Orthorhombic NaLuHf2O6 from first principles

This crystal was modelled from KLuHf2O6 (Pmm2; itself made from BaTiO3 by substitution) by replacing K by Na.

Method
PBEsol: plane-wave DFT (VASP), gave the structure
HSE06@PBE: hybrid DFT (GPAW), at the PBEsol geometry
RPBE: plane-wave DFT (GPAW), at the PBEsol geometry

Computing times, on virtual CPUs of a shared server
Method | k-points | One run
PBEsol (VASP) | 7×3×6 | not given
RPBE (GPAW) | 7×3×6 | 4.2 min on 2 CPUs
revTPSS (VASP) | 7×3×6 | not given
HSE06@PBE (GPAW) | 4×2×4 | 3.4 min on 6 CPUs
One run is the wall time to compute the 10-atom cell from scratch, at fixed geometry with those k-points, plus any analysis of its bands, orbitals and charges, which differs between methods.

A machine-learned potential finds that this structure, once disturbed, distorts and gains at least 157 meV per atom. PBEsol (VASP): With the Lu_3 pseudopotential, Lu's bonds to O and F come out up to about 1% shorter than in all-electron runs with the same functional, and volumes up to 4% smaller.

Structure
Orthorhombic, Pmm2 (No. 25), with a = 3.966 Å, b = 8.090 Å, c = 4.162 Å
O 2h (1/2, 0.216, 0.984), 1a (0, 0, 0.009), 2g (0, 0.220, 0.445), 1b (0, 1/2, 0.965)
Na 1d (1/2, 1/2, 0.336)
Lu 1c (1/2, 0, 0.286)
Hf 2g (0, 0.252, 0.913)

Na has 4 O at 2.51 to 2.72 Å; Lu has 4 O at 2.15 to 2.30 Å; Hf has 6 O at 1.97 to 2.23 Å.

Properties
Property | Method and value
Band gap (eV) | PBEsol gives 3.13, HSE06@PBE gives 4.75, RPBE gives 3.42
Formation energy (eV/atom) | PBEsol gives −3.271
Volume per atom (Å³) | PBEsol gives 13.35
Harmonic-mean electron mass (m_e) | PBEsol gives 0.433

In PBEsol the gap is indirect; the valence edge is mainly O p. The machine-learned potential MACE-MPA-0 has no result, as it relaxes the crystal to another structure.